Relaxed structures: Zn3Ta2O8

In Zn3Ta2O8, one Zn atom in 6 (site 2 of 2) was replaced by Ca or Sc. All runs used one cell of 26 atoms, in which the atoms and the lattice relaxed.

Ca substituting for Zn (site 2 of 2) in Zn3Ta2O8 (C2/c), 1 in 6, relaxed in HSE06:
26
Lattice="4.4066 -4.2482 -0.0006 4.5233 4.3707 0.0233 -4.1829 -0.0335 8.494" pbc="T T T"
Zn 3.142 0.265 0.11
O 4.581 1.362 0.78
O 4.266 -3.387 0.881
Ta 4.716 3.152 1.162
O 2.087 -0.975 1.251
O 2.609 3.151 1.356
Zn 3.387 -2.186 2.13
O -0.136 -1.107 3.08
O 4.729 -1.018 3.106
Ta 2.228 3.123 3.216
O 2.4 -3.382 3.371
O 2.301 1.264 3.597
Zn 0.952 -0.104 4.309
Zn 3.789 0.225 4.294
O 2.402 -1.146 5.174
O 2.336 3.531 5.199
Ta 2.486 -3.082 5.302
O -0.024 1.102 5.525
O 4.935 1.207 5.508
Zn 1.258 2.376 6.397
O 2.687 1.284 7.117
O -2.253 1.189 7.314
Ta -0.011 -3.012 7.423
O 0.224 3.496 7.635
O 0.035 -1.183 7.716
Ca 2.179 -0.74 7.762

Ca substituting for Zn (site 2 of 2) in Zn3Ta2O8 (C2/c), 1 in 6, relaxed in PBEsol:
26
Lattice="4.3878 -4.2319 -0.0133 4.5161 4.3666 0.0179 -4.1877 -0.0316 8.4306" pbc="T T T"
Zn 3.141 0.278 0.116
O 4.589 1.343 0.775
O 4.252 -3.374 0.878
Ta 4.713 3.146 1.148
O 2.094 -0.961 1.239
O 2.604 3.136 1.321
Zn 3.373 -2.176 2.111
O -0.145 -1.111 3.073
O 4.692 -1.01 3.069
Ta 2.218 3.118 3.182
O 2.369 -3.37 3.315
O 2.286 1.25 3.553
Zn 0.941 -0.091 4.267
Zn 3.762 0.216 4.26
O 2.384 -1.123 5.138
O 2.332 3.525 5.169
Ta 2.465 -3.072 5.251
O 4.905 1.222 5.436
O -0.02 1.108 5.48
Zn 1.232 2.387 6.338
O 2.652 1.306 7.051
O -2.257 1.191 7.274
Ta -0.032 -2.988 7.359
O 0.013 -1.151 7.64
O 0.204 3.495 7.564
Ca 2.155 -0.721 7.666

Ca substituting for Zn (site 2 of 2) in Zn3Ta2O8 (C2/c), 1 in 6, relaxed in r2SCAN:
26
Lattice="4.3902 -4.2236 -0.0044 4.5328 4.3727 0.011 -4.1946 -0.0541 8.4425" pbc="T T T"
Zn 3.138 0.297 0.128
O 4.636 1.334 0.757
O 4.247 -3.368 0.885
Ta 4.733 3.138 1.136
O 2.091 -0.954 1.248
O 2.62 3.109 1.321
Zn 3.375 -2.17 2.126
O -0.142 -1.13 3.068
O 4.705 -1.002 3.076
Ta 2.225 3.108 3.18
O 2.373 -3.368 3.333
O 2.286 1.245 3.555
Zn 0.945 -0.113 4.268
Zn 3.772 0.227 4.272
O 2.396 -1.127 5.149
O 2.351 3.517 5.165
Ta 2.472 -3.072 5.27
O 4.924 1.224 5.448
O -0.016 1.089 5.484
Zn 1.242 2.38 6.331
O 2.668 1.303 7.046
O -2.26 1.182 7.284
Ta -0.039 -2.998 7.378
O 0.21 3.475 7.568
O -0.006 -1.166 7.661
Ca 2.133 -0.703 7.703

Ca substituting for Zn (site 2 of 2) in Zn3Ta2O8 (C2/c), 1 in 6, relaxed in HISS:
26
Lattice="4.3799 -4.219 0.0006 4.5074 4.3526 0.0175 -4.167 -0.0457 8.4586" pbc="T T T"
Zn 3.124 0.273 0.114
O 4.581 1.348 0.761
O 4.234 -3.364 0.88
Ta 4.699 3.134 1.146
O 2.077 -0.964 1.248
O 2.608 3.119 1.345
Zn 3.369 -2.167 2.128
O -0.136 -1.107 3.067
O 4.704 -1.01 3.093
Ta 2.226 3.104 3.2
O 2.386 -3.362 3.359
O 2.29 1.252 3.579
Zn 0.949 -0.106 4.285
Zn 3.768 0.221 4.276
O 2.389 -1.136 5.156
O 2.328 3.508 5.172
Ta 2.468 -3.063 5.284
O -0.022 1.09 5.495
O 4.91 1.201 5.479
Zn 1.249 2.358 6.358
O 2.671 1.281 7.074
O -2.248 1.18 7.286
Ta -0.02 -3.001 7.393
O 0.225 3.47 7.596
O 0.013 -1.179 7.68
Ca 2.142 -0.717 7.741

Sc substituting for Zn (site 2 of 2) in Zn3Ta2O8 (C2/c), 1 in 6, spin-polarized, relaxed in HSE06:
26
Lattice="4.425 -4.219 0.0569 4.4455 4.2409 0.032 -4.0907 -0.0358 8.654" pbc="T T T"
Zn 3.047 0.18 0.116
O 4.616 1.194 0.784
O 4.305 -3.389 0.951
Ta 4.663 3.116 1.145
O 2.106 -1.047 1.313
O 6.97 -1.163 1.378
Zn 3.419 -2.236 2.261
O -0.118 -1.115 3.048
O 4.762 -1.058 3.106
Ta 2.227 3.039 3.322
O 2.462 -3.39 3.503
O 2.294 1.169 3.586
Zn 3.742 0.094 4.322
Zn 0.904 -0.121 4.373
O 2.38 -1.157 5.164
O 2.326 3.358 5.259
Ta 2.469 -3.006 5.528
O 4.846 0.978 5.603
O -0.011 1.082 5.575
Zn 1.332 2.193 6.495
O 2.696 1.088 7.426
Ta 0.246 -3.049 7.514
O -2.101 1.041 7.456
O 0.406 3.359 7.804
O 0.3 -1.177 7.957
Sc 1.849 -0.166 8.669

Sc substituting for Zn (site 2 of 2) in Zn3Ta2O8 (C2/c), 1 in 6, spin-polarized, relaxed in PBEsol:
26
Lattice="4.413 -4.1973 0.0569 4.4403 4.2262 0.0284 -4.0858 -0.0428 8.6047" pbc="T T T"
Zn 3.034 0.204 0.118
O 4.625 1.172 0.784
O 4.321 -3.362 0.952
Ta 4.672 3.094 1.146
O 2.126 -1.039 1.314
O 6.964 -1.159 1.358
Zn 3.412 -2.225 2.244
O -0.111 -1.122 3.053
O 4.74 -1.055 3.084
Ta 2.221 3.024 3.295
O 2.446 -3.366 3.471
O 2.29 1.145 3.548
Zn 0.909 -0.118 4.345
Zn 3.738 0.095 4.298
O 2.379 -1.133 5.148
O 2.327 3.343 5.24
Ta 2.469 -2.992 5.491
O 4.837 0.988 5.569
O -0.004 1.067 5.554
Zn 1.325 2.185 6.45
O -2.119 1.08 7.436
O 2.679 1.08 7.364
Ta 0.214 -3.047 7.484
O 0.403 3.334 7.75
O 0.247 -1.167 7.887
Sc 1.834 -0.206 8.586

Sc substituting for Zn (site 2 of 2) in Zn3Ta2O8 (C2/c), 1 in 6, spin-polarized, relaxed in r2SCAN:
26
Lattice="4.4178 -4.1982 0.0528 4.4497 4.2319 0.0253 -4.0995 -0.044 8.6097" pbc="T T T"
Zn 3.049 0.215 0.129
O 4.645 1.175 0.787
O 4.316 -3.365 0.953
Ta 4.684 3.099 1.144
O 2.125 -1.032 1.309
O 6.974 -1.17 1.354
Zn 3.413 -2.224 2.244
O -0.114 -1.132 3.053
O 4.745 -1.05 3.083
Ta 2.219 3.023 3.295
O 2.445 -3.368 3.467
O 2.275 1.145 3.544
Zn 3.732 0.104 4.286
Zn 0.895 -0.123 4.353
O 2.38 -1.131 5.146
O 2.335 3.342 5.238
Ta 2.46 -2.986 5.493
O 4.839 0.985 5.555
O -0.013 1.075 5.553
Zn 1.321 2.189 6.451
O -2.118 1.076 7.445
O 2.681 1.089 7.363
Ta 0.217 -3.038 7.476
O 0.393 3.337 7.752
O 0.241 -1.16 7.888
Sc 1.844 -0.208 8.58

Sc substituting for Zn (site 2 of 2) in Zn3Ta2O8 (C2/c), 1 in 6, spin-polarized, relaxed in HISS:
26
Lattice="4.428 -4.2149 0.0353 4.4185 4.2053 0.0155 -4.1166 -0.016 8.6374" pbc="T T T"
Zn 2.991 0.193 0.069
O 4.556 1.171 0.787
O 4.295 -3.393 0.971
Ta 4.628 3.083 1.125
O 6.942 -1.194 1.348
O 2.093 -1.044 1.292
Zn 3.409 -2.207 2.225
O -0.125 -1.123 3.056
O 4.752 -1.066 3.094
Ta 2.209 2.986 3.292
O 2.471 -3.385 3.465
O 2.275 1.132 3.57
Zn 3.759 0.112 4.301
Zn 0.921 -0.159 4.36
O 2.41 -1.173 5.11
O 2.297 3.331 5.226
Ta 2.502 -3.018 5.448
O -0.019 1.058 5.536
O 4.869 1 5.561
Zn 1.292 2.202 6.471
O -2.138 1.104 7.379
O 2.581 1.056 7.364
Ta 0.169 -3.026 7.512
O 0.378 3.335 7.783
O 0.207 -1.153 7.955
Sc 1.767 -0.158 8.646
